Relaxed structures: LaNbN2Cl2

Sheets with different numbers of (0001) layers were taken from layered LaNbN2Cl2, stacked as in the bulk. Indices refer to the conventional cell of the ordered crystal (R3m). Each sheet stands free in vacuum, and its atoms and in-plane lattice relaxed.

A sheet of LaNbN2Cl2 (R3m), 1 layer, relaxed in PBE+D3(BJ) (VASP):
6
Lattice="3.7661 0 0 -1.883 3.2615 0 0 0 19.3219" pbc="T T F"
Cl 1.883 1.087 6.475
Nb 0 0 8.175
N 0 2.174 8.382
N 0 0 10.05
La 0 2.174 10.92
Cl 1.883 1.087 12.836

A sheet of LaNbN2Cl2 (R3m), 2 layers, relaxed in PBE+D3(BJ) (VASP):
12
Lattice="3.7673 0 0 -1.8836 3.2625 0 0 0 28.5082" pbc="T T F"
Cl 1.884 1.088 6.46
Nb 0 0 8.159
N 0 2.175 8.366
N 0 0 10.033
La 0 2.175 10.901
Cl 1.884 1.088 12.808
Cl 0 0 15.693
Nb 0 2.175 17.378
N 1.884 1.088 17.585
N 0 2.175 19.252
La 1.884 1.088 20.12
Cl 0 0 22.036
